Crystal record: KLiTa2O6 (R3m)

This crystal was modelled from KLiNb2O6 (R3; itself made from LiTaO3 by substitution) by rearranging the Li and Nb atoms into a pattern of space group R3m, then replacing Nb by Ta.

How was it computed?
We optimised the atoms and lattice with plane-wave r2SCAN in our DFT code, keeping the symmetry. We then ran the hybrid HSE06 (our DFT code) on the result. For comparison we relaxed it with PBE (our DFT code).

Computing times, on virtual CPUs of a shared Intel Xeon (Granite Rapids) server
Method | k-points | One run
r2SCAN (our DFT code) | 7×7×7 | 1.9 min on 1 CPU
r2SCAN (VASP) | 7×7×7 | not given
PBE (our DFT code) | 7×7×7 | 86 s on 1 CPU
LAK (VASP) | 7×7×7 | not given
HSE06 (our DFT code) | 4×4×4 | 4.8 min on 1 CPU
One run is the wall time to compute the 10-atom cell from scratch, at fixed geometry with those k-points, plus any analysis of its bands, orbitals and charges, which differs between methods.

A machine-learned potential finds that this structure, once disturbed, distorts and gains at least 359 meV per atom.

Where are the atoms?
The crystal is trigonal (R3m). Its primitive cell in POSCAR format:
KLiTa2O6
1.0
0 3.2973 -5.4431
2.8556 -1.6487 -5.4431
-2.8556 -1.6487 -5.4431
Ta O K Li
2 6 1 1
Direct
0.1695 0.1695 0.1695
0.5357 0.5357 0.5357
0.7961 0.2767 0.2767
0.7521 0.2621 0.7521
0.7521 0.7521 0.2621
0.2621 0.7521 0.7521
0.2767 0.2767 0.7961
0.2767 0.7961 0.2767
0.7393 0.7393 0.7393
0.9635 0.9635 0.9635

What does the calculation predict?
Property | Method and value
Band gap (eV) | r2SCAN gives 2.41, HSE06 gives 3.29, PBE gives 1.93
Formation energy (eV/atom) | r2SCAN gives −2.456, PBE gives −2.283
Volume per atom (Å³) | r2SCAN gives 15.38, PBE gives 16.89
Harmonic-mean electron mass (m_e) | r2SCAN gives 1.520
Highest TO phonon at Γ (cm⁻¹) | PBE gives 903

In r2SCAN the gap is nearly direct; the valence edge is mainly O p.

What is known of its stability?
At 0 K, PBE finds it unstable, with imaginary vibration at the zone centre (down to 236i cm⁻¹).